Relaxed structures: Li2ClBr

In Li2ClBr, a fraction x of the Li atoms was replaced by Na. Every composition used one cell of 12 atoms with 6 of these sites, and the atoms and the lattice relaxed.

Li2ClBr (P-4m2), relaxed in HSE06:
{"group": "P-4m2", "cell": {"a": 4.015, "c": 5.65}, "sites": [["Br", "1b", 0.5, 0.5, 0], ["Cl", "1d", 0, 0, 0.5], ["Li", "2g", 0, 0.5, 0.7312]]}

Li2ClBr (P-4m2), relaxed in r2SCAN+rVV10:
{"group": "P-4m2", "cell": {"a": 3.986, "c": 5.586}, "sites": [["Br", "1a", 0, 0, 0], ["Cl", "1c", 0.5, 0.5, 0.5], ["Li", "2g", 0, 0.5, 0.2693]]}

NaLi5Cl3Br3 (P1), relaxed in PBEsol:
12
Lattice="4.103 -4.0519 0.0005 -4.1051 -0.0014 -5.6771 4.109 4.0585 -5.6788" pbc="T T T"
Li -0.072 1.99 -9.841
Cl 2.051 -1.985 -8.519
Cl 1.837 2.032 -8.451
Li 2.01 0.021 -7.191
Li 6.136 -0.022 -7.166
Br 4.141 3.862 -5.835
Br 4.068 0.014 -5.704
Br -0.007 0.165 -5.732
Na 0.018 -2.069 -4.11
Li 4.17 -1.962 -4.141
Cl 2.285 -2.043 -2.719
Li 2.11 0.031 -1.562

NaLi5Cl3Br3 (P1), relaxed in r2SCAN:
12
Lattice="4.1278 -4.0754 -0.0006 -4.1282 -0.0011 -5.7038 4.131 4.0777 -5.705" pbc="T T T"
Li -0.069 2.003 -9.891
Cl 2.063 -2.001 -8.564
Cl 1.853 2.039 -8.494
Li 2.021 0.015 -7.225
Li 6.174 -0.023 -7.203
Br 4.161 3.899 -5.852
Br -0.004 0.147 -5.753
Br 4.095 0.013 -5.733
Li 4.192 -1.98 -4.168
Na 0.016 -2.08 -4.119
Cl 2.29 -2.052 -2.744
Li 2.122 0.028 -1.563

NaLi5Cl3Br3 (P1), relaxed in r2SCAN+rVV10:
12
Lattice="4.111 -4.0494 -0.0016 -4.1104 -0.0016 -5.6483 4.112 4.0479 -5.6482" pbc="T T T"
Li -0.072 1.988 -9.797
Cl 2.056 -1.988 -8.484
Cl 1.837 2.023 -8.411
Li 2.008 0.009 -7.153
Li 6.148 -0.024 -7.135
Br 4.143 3.873 -5.799
Br 4.076 0.012 -5.684
Br -0.005 0.137 -5.691
Na 0.016 -2.076 -4.062
Li 4.178 -1.968 -4.13
Cl 2.287 -2.037 -2.718
Li 2.115 0.031 -1.55

NaLiClBr (Pmm2), relaxed in HSE06:
{"group": "Pmm2", "cell": {"a": 4.166, "b": 4.307, "c": 6.098}, "sites": [["Br", "1b", 0, 0.5, 0.9618], ["Cl", "1c", 0.5, 0, 0.5313], ["Li", "1a", 0, 0, 0.7359], ["Na", "1d", 0.5, 0.5, 0.2709]]}

NaLiClBr (started in Pmm2), relaxed in PBEsol:
{"group": "Pm", "cell": {"a": 4.289, "b": 4.126, "c": 6.042, "beta": 90.01}, "sites": [["Br", "1b", 0.0001, 0.5, 0.9597], ["Cl", "1a", 0.5, 0, 0.5323], ["Li", "1b", 0.5, 0.5, 0.7362], ["Na", "1a", 0.9999, 0, 0.2718]]}

NaLiClBr (Pmm2), relaxed in r2SCAN:
{"group": "Pmm2", "cell": {"a": 4.146, "b": 4.29, "c": 6.078}, "sites": [["Br", "1a", 0, 0, 0.9625], ["Cl", "1d", 0.5, 0.5, 0.5304], ["Li", "1b", 0, 0.5, 0.736], ["Na", "1c", 0.5, 0, 0.2711]]}

NaLiClBr (Pmm2), relaxed in r2SCAN+rVV10:
{"group": "Pmm2", "cell": {"a": 4.11, "b": 4.26, "c": 6.047}, "sites": [["Br", "1c", 0.5, 0, 0.9622], ["Cl", "1b", 0, 0.5, 0.5304], ["Li", "1d", 0.5, 0.5, 0.736], ["Na", "1a", 0, 0, 0.2714]]}

Na5LiCl3Br3 (P1), relaxed in PBEsol:
12
Lattice="4.4554 -4.3665 -0.0014 -4.4619 -0.0085 -6.1521 4.4873 4.3964 -6.164" pbc="T T T"
Na 0.016 2.193 -10.637
Cl 2.285 2.193 -9.225
Na 2.183 -0.069 -7.778
Na 6.791 0.1 -7.783
Br -0.209 0.031 -6.308
Br -4.25 -0.005 -6.246
Br 4.496 -0.014 -6.186
Na 4.426 -2.212 -4.465
Na 0.024 -2.139 -4.54
Cl 2.208 -1.968 -2.979
Cl 2.224 1.988 -3.011
Li 2.22 0.015 -1.665

Na5LiCl3Br3 (P1), relaxed in r2SCAN:
12
Lattice="4.4687 -4.3859 -0.0013 -4.4728 -0.0059 -6.1392 4.4955 4.4108 -6.151" pbc="T T T"
Na 0.012 2.202 -10.614
Cl 2.287 2.2 -9.208
Na 2.194 -0.067 -7.767
Na 6.802 0.094 -7.774
Br -0.193 0.029 -6.287
Br -4.276 -0.002 -6.227
Br 4.507 -0.014 -6.173
Na 4.441 -2.221 -4.458
Na 0.024 -2.149 -4.526
Cl 2.217 -1.984 -2.978
Cl 2.228 2.002 -3.006
Li 2.226 0.012 -1.655

Na5LiCl3Br3 (P1), relaxed in r2SCAN+rVV10:
12
Lattice="4.457 -4.3598 -0.0018 -4.4614 -0.007 -6.0532 4.4888 4.389 -6.0674" pbc="T T T"
Na 0.013 2.194 -10.459
Cl 2.286 2.188 -9.081
Na 2.19 -0.067 -7.657
Na 6.791 0.099 -7.67
Br -0.193 0.029 -6.205
Br -4.263 -0.005 -6.142
Br 4.502 -0.01 -6.093
Na 0.023 -2.138 -4.459
Na 4.431 -2.206 -4.392
Cl 2.223 1.992 -2.967
Cl 2.211 -1.971 -2.941
Li 2.22 0.014 -1.634

Na2ClBr (P-4m2), relaxed in HSE06:
{"group": "P-4m2", "cell": {"a": 4.536, "c": 6.359}, "sites": [["Br", "1a", 0, 0, 0], ["Cl", "1c", 0.5, 0.5, 0.5], ["Na", "2g", 0, 0.5, 0.267]]}

Na2ClBr (P-4m2), relaxed in PBEsol:
{"group": "P-4m2", "cell": {"a": 4.506, "c": 6.315}, "sites": [["Br", "1a", 0, 0, 0], ["Cl", "1c", 0.5, 0.5, 0.5], ["Na", "2g", 0, 0.5, 0.2672]]}

Na2ClBr (P-4m2), relaxed in r2SCAN:
{"group": "P-4m2", "cell": {"a": 4.509, "c": 6.312}, "sites": [["Br", "1a", 0, 0, 0], ["Cl", "1c", 0.5, 0.5, 0.5], ["Na", "2g", 0, 0.5, 0.2673]]}

Na2ClBr (P-4m2), relaxed in r2SCAN+rVV10:
{"group": "P-4m2", "cell": {"a": 4.481, "c": 6.258}, "sites": [["Br", "1a", 0, 0, 0], ["Cl", "1c", 0.5, 0.5, 0.5], ["Na", "2g", 0, 0.5, 0.2675]]}
